Crystal record: CdGa2PbAs4 (I-42m)

This crystal was derived from CdGa2SnAs4 (I-42m) by replacing Sn by Pb.

How was it computed?
Structure relaxed by r2SCAN in the program VASP. Relaxed separately: PBEsol (GPAW) and the machine-learned potential PET-OMat-S+D3(BJ).

Computing times, on virtual CPUs of a shared Intel Xeon server
Method | k-points | One run
r2SCAN (VASP) | 6×6×6 | not given
r2SCAN (GPAW) | 6×6×6 | 3.1 min on 4 CPUs
PBEsol (GPAW) | 6×6×6 | 2 min on 2 CPUs
TASK (GPAW) | 6×6×6 | 3.6 min on 2 CPUs
r2SCAN-L (VASP) | 6×6×6 | not given
TPSSh (VASP) | 3×3×3 | not given
HSE06 (VASP) | 3×3×3 | not given
PET-OMat-S+D3(BJ) | n/a | under 1 s on 1 CPU
One run is the wall time to compute the 8-atom cell from scratch, at fixed geometry with those k-points, plus any analysis of its bands, orbitals and charges, which differs between methods. Semilocal runs correct the energies, forces and stresses of HSE06 (VASP) for a coarse k-mesh, and a single run's time leaves them out.

Where are the atoms?
The crystal is tetragonal (I-42m). Its primitive cell in fractional coordinates:
a, b, c = 7.317, 7.317, 7.317 Å; α, β, γ = 132.39°, 132.39°, 69.61°
Ga 0.25 0.75 0.5
Ga 0.75 0.25 0.5
As 0.8935 0.3813 0
As 0.6187 0.6187 0.5122
As 0.3813 0.8935 0
As 0.1065 0.1065 0.4878
Cd 0 0 0
Pb 0.5 0.5 0

What does the calculation predict?
Property | Method and value
Formation energy (eV/atom) | r2SCAN gives −0.234, PBEsol gives −0.103, PET-OMat-S+D3(BJ) gives −0.065
Volume per atom (Å³) | r2SCAN gives 26.20, PBEsol gives 26.02, PET-OMat-S+D3(BJ) gives 26.22
Bulk modulus (GPa) | r2SCAN gives 59, PBEsol gives 59, PET-OMat-S+D3(BJ) gives 55
Shear modulus (GPa) | r2SCAN gives 31, PBEsol gives 28, PET-OMat-S+D3(BJ) gives 24
Debye temperature from elasticity (K) | r2SCAN gives 252, PBEsol gives 241, PET-OMat-S+D3(BJ) gives 226
Highest TO phonon at Γ (cm⁻¹) | PBEsol gives 240, PET-OMat-S+D3(BJ) gives 236

It has no band gap in r2SCAN.

What is known of its stability?
At 0 K, PBEsol finds no imaginary vibration at the zone centre.